Y2Ag2Ga (Cmmm)

Y2Ag2Ga was derived from Y2Cu2Ga (Cmmm) by replacing Cu by Ag.

We optimised the atoms and lattice with plane-wave r2SCAN in our DFT code, keeping the symmetry. For comparison we relaxed it with the hybrid HSE06 (our DFT code), PBEsol (our DFT code) and the machine-learned potential MACE-MPA-0.

Computing times, on virtual CPUs of a shared AMD EPYC server
Method | k-points | One run
r2SCAN (our DFT code) | 10×10×11 | 74 s on 1 CPU
PBEsol (our DFT code) | 10×10×11 | 48 s on 1 CPU
r2SCAN+rVV10 (our DFT code) | 10×10×11 | 49 s on 1 CPU
TM (VASP) | 10×10×11 | not given
HSE06 (our DFT code) | 8×8×9 | 38 s on 8 CPUs
HSEsol (our DFT code) | 8×8×9 | 35 s on 8 CPUs
MACE-MPA-0 | n/a | under 1 s on 1 CPU
One run is the wall time to compute the 5-atom cell from scratch, at fixed geometry with those k-points, plus any analysis of its bands, orbitals and charges, which differs between methods.

A machine-learned potential finds that this structure, once disturbed, distorts and gains at least 12 meV per atom. HSE06 tends to make a metal's bands too wide and its moments too large, so a GGA is often nearer to measurement. The density of states is a broadened average over interpolated bands, and can be 20% or more from the value at the Fermi level itself.

The crystal is orthorhombic (Cmmm). Its primitive cell in JSON:
{"lattice_angstrom": [[2.2206, -7.1664, 0.0], [2.2206, 7.1664, 0.0], [0.0, 0.0, 3.4964]], "species": ["Ag", "Ag", "Ga", "Y", "Y"], "fractional": [[0.6945, 0.3055, 0.5], [0.3055, 0.6945, 0.5], [0.5, 0.5, 0.5], [0.8841, 0.1159, 0.0], [0.1159, 0.8841, 0.0]]}

Property | r2SCAN | HSE06 | PBEsol | MACE-MPA-0
Formation energy (eV/atom) | −0.411 | −0.404 | −0.408 | −0.385
Volume per atom (Å³) | 22.26 | 22.57 | 21.48 | 22.77
Bulk modulus (GPa) | n/a | 68 | 73 | 62
Density of states at E_F (states/eV per atom) | 0.62 | 0.49 | 0.71 | n/a
Shear modulus (GPa) | n/a | 25 | 26 | 19
Debye temperature from elasticity (K) | n/a | 228 | 231 | 198
Highest phonon at Γ (cm⁻¹) | 178 | 174 | 183 | 172

It has no band gap in r2SCAN, and the states at the Fermi level are mainly Y d. It has none in HSE06 or HSEsol either.

At 0 K, r2SCAN finds no imaginary vibration at the zone centre, though MACE-MPA-0 finds it unstable, with imaginary vibration in a supercell of 80 atoms (down to 52i cm⁻¹).